Relaxed structures: ZrWMoN2

In ZrWMoN2, every Mo atom was replaced by Ti or V. Each began in the structure of ZrWMoN2, and the atoms and the lattice relaxed within its symmetry.

ZrWMoN2 (Cc), relaxed in SG4 (VASP):
{"group": "Cc", "cell": {"a": 8.864, "b": 5.217, "c": 5.961, "beta": 119.49}, "sites": [["Mo", "4a", 0.1638, 0.0806, 0.2486], ["N", "4a", 0.0954, 0.2387, 0.5139], ["N", "4a", 0.4052, 0.2621, 0.4869], ["W", "4a", 0.3364, 0.419, 0.7512], ["Zr", "4a", 0.4993, 0.0798, 0.2495]]}

ZrWTiN2 (Cc), relaxed in PBEsol (our DFT code):
{"group": "Cc", "cell": {"a": 9.014, "b": 5.258, "c": 5.96, "beta": 122.33}, "sites": [["N", "4a", 0.0944, 0.2394, 0.0171], ["N", "4a", 0.4057, 0.2638, 0.9815], ["Ti", "4a", 0.3405, 0.4111, 0.2503], ["W", "4a", 0.1608, 0.0845, 0.7527], ["Zr", "4a", 0.4985, 0.0824, 0.7485]]}

ZrWVN2 (Cc), relaxed in PBEsol (our DFT code):
{"group": "Cc", "cell": {"a": 8.838, "b": 5.19, "c": 5.926, "beta": 121.91}, "sites": [["N", "4a", 0.0958, 0.2427, 0.0175], ["N", "4a", 0.4023, 0.2716, 0.9811], ["V", "4a", 0.3423, 0.4127, 0.2502], ["W", "4a", 0.16, 0.0829, 0.7504], ["Zr", "4a", 0.4995, 0.0842, 0.7508]]}

ZrWVN2 (Cc), relaxed in SG4 (VASP):
{"group": "Cc", "cell": {"a": 8.84, "b": 5.19, "c": 5.925, "beta": 121.84}, "sites": [["N", "4a", 0.0956, 0.2432, 0.0171], ["N", "4a", 0.4026, 0.2712, 0.9816], ["V", "4a", 0.3421, 0.4129, 0.2502], ["W", "4a", 0.1602, 0.0828, 0.7503], ["Zr", "4a", 0.4996, 0.0841, 0.7508]]}
